Ag3PTe4 (Pmn21)

The starting structure is a calculated one from the Open Quantum Materials Database.

The geometry is from HSE06 (420 eV cutoff) under symmetry constraints. Single-point runs followed with r2SCAN+SOC and the hybrid HSE03. Values from r2SCAN follow a separate relaxation.

Computing times, on virtual CPUs of a shared AMD EPYC server
Method | k-points | One run
HSE06 | 3×3×3 | 1.8 min on 4 CPUs
r2SCAN | 3×3×3 | 81 s on 2 CPUs
r2SCAN+SOC | 3×3×3 | 88 s on 4 CPUs
HSE03 | 2×2×2 | 91 s on 2 CPUs
One run is the wall time to compute the 16-atom cell from scratch, at fixed geometry with those k-points, plus any analysis of its bands, orbitals and charges, which differs between methods. Semilocal runs correct the energies, forces and stresses of HSE03 for a coarse k-mesh, and a single run's time leaves them out.

The formation energy's elemental references include orthorhombic P. HSE03 is the screened hybrid HSE with about the range that was first printed for it, which is shorter than HSE06's.

{"space_group": "Pmn21 (No. 31)", "abc_angstrom": [8.796, 7.643, 7.309], "angles": [90, 90, 90], "sites": [["P", "2a", 0, 0.1803, 0.5255], ["Ag", "2a", 0, 0.856, 0.0122], ["Ag", "4b", 0.2611, 0.3127, 0.0421], ["Te", "2a", 0, 0.8807, 0.4002], ["Te", "2a", 0, 0.1924, 0.8642], ["Te", "4b", 0.2313, 0.3368, 0.4188]]}

Ag has 4 Te at 2.77 to 2.87 Å.

Property | Method and value
Band gap (eV) | HSE06 gives 0.74, r2SCAN gives 0.17, r2SCAN+SOC gives 0.15, HSE03 gives 0.59
Formation energy (eV/atom) | HSE06 gives −0.068, r2SCAN gives −0.004
Volume per atom (Å³) | HSE06 gives 30.71, r2SCAN gives 30.41
Harmonic-mean electron mass (m_e) | HSE03 gives 0.097
Harmonic-mean hole mass (m_e) | HSE03 gives 0.22

The machine-learned potential SevenNet-0+D3(BJ) has no result, as it relaxes the parent to another structure.

At 0 K, PBEsol in a DFT program finds no imaginary vibration at the zone centre.